Relaxed structures: TaMoS3Se

One point defect at a time was put into TaMoS3Se: S vacancy (site 2 of 3); Mo vacancy; Mo-on-Ta antisite. The perfect cell has 24 atoms. Its lattice was held, and the atoms relaxed.

A neutral Mo vacancy in TaMoS3Se (P3m1), 24-atom cell, relaxed in PBE+D3(BJ):
23
Lattice="6.5188 0 0 -3.2594 5.6455 0 0 0 12.15" pbc="T T T"
S 1.626 0.938 1.428
S 4.874 0.931 1.433
S -0.003 3.773 1.432
S 3.25 3.763 1.435
Ta -0.002 0.015 3.008
Ta 3.238 0.005 3.023
Ta -1.623 2.814 3.001
Ta 1.609 2.808 3.009
S 1.615 0.943 4.611
S 4.876 0.939 4.596
S -0.01 3.767 4.598
S 3.262 3.756 4.563
Se 1.682 3.217 7.422
Se 2.918 5.381 7.413
Se -1.565 2.777 7.612
Se 2.92 0.185 7.721
Mo 4.795 0.851 9.286
Mo 3.281 3.746 9.336
Mo 0.021 3.874 9.282
S 0.142 0.038 10.541
S 1.667 2.704 10.571
S -1.55 2.772 10.767
S 0.118 5.573 10.871

A neutral Mo-on-Ta antisite in TaMoS3Se (P3m1), 24-atom cell, relaxed in PBE+D3(BJ):
{"group": "P3m1", "cell": {"a": 6.519, "c": 12.15}, "sites": [["Mo", "1b", "1/3", "2/3", 0.248], ["Mo", "1c", "2/3", "1/3", 0.7573], ["Mo", "3d", 0.1667, 0.3334, 0.7573], ["S", "1b", "1/3", "2/3", 0.8815], ["S", "1c", "2/3", "1/3", 0.1167], ["S", "1c", "2/3", "1/3", 0.3791], ["S", "3d", 0.168, 0.336, 0.3758], ["S", "3d", 0.1681, 0.3362, 0.1199], ["S", "3d", 0.3333, "1/6", 0.8814], ["Se", "1b", "1/3", "2/3", 0.6178], ["Se", "3d", 0.3333, 0.1667, 0.6178], ["Ta", "3d", 0.3372, 0.1686, 0.2477]]}
